Relaxed structures: HgZn4As3

One point defect at a time was put into HgZn4As3: As-on-Hg antisite; Hg interstitial. The perfect cell has 32 atoms. Its lattice was held, and the atoms relaxed.

A neutral As-on-Hg antisite in HgZn4As3 (P4/mmm), 32-atom cell, relaxed in PBEsol (VASP):
{"group": "I4/mmm", "cell": {"a": 8.012, "c": 20.104}, "sites": [["As", "2a", 0, 0, 0], ["As", "4d", 0, 0.5, 0.25], ["As", "4e", 0, 0, 0.2805], ["As", "16m", 0.2125, 0.2125, 0.0932], ["Hg", "2b", 0, 0, 0.5], ["Hg", "4c", 0, 0.5, 0], ["Zn", "16n", 0, 0.2396, 0.1853], ["Zn", "16n", 0, 0.2685, 0.3626]]}

A neutral Hg interstitial in HgZn4As3 (P4/mmm), 32-atom cell, relaxed in PBEsol (VASP):
{"group": "I4/mmm", "cell": {"a": 8.012, "c": 20.104}, "sites": [["As", "4e", 0, 0, 0.1635], ["As", "4e", 0, 0, 0.3393], ["As", "8g", 0, 0.5, 0.1642], ["As", "8h", 0.2391, 0.2391, 0.5], ["Hg", "2a", 0, 0, 0], ["Hg", "8f", 0.25, 0.25, 0.25], ["Zn", "16n", 0, 0.2509, 0.4123], ["Zn", "16n", 0, 0.2573, 0.0926]]}
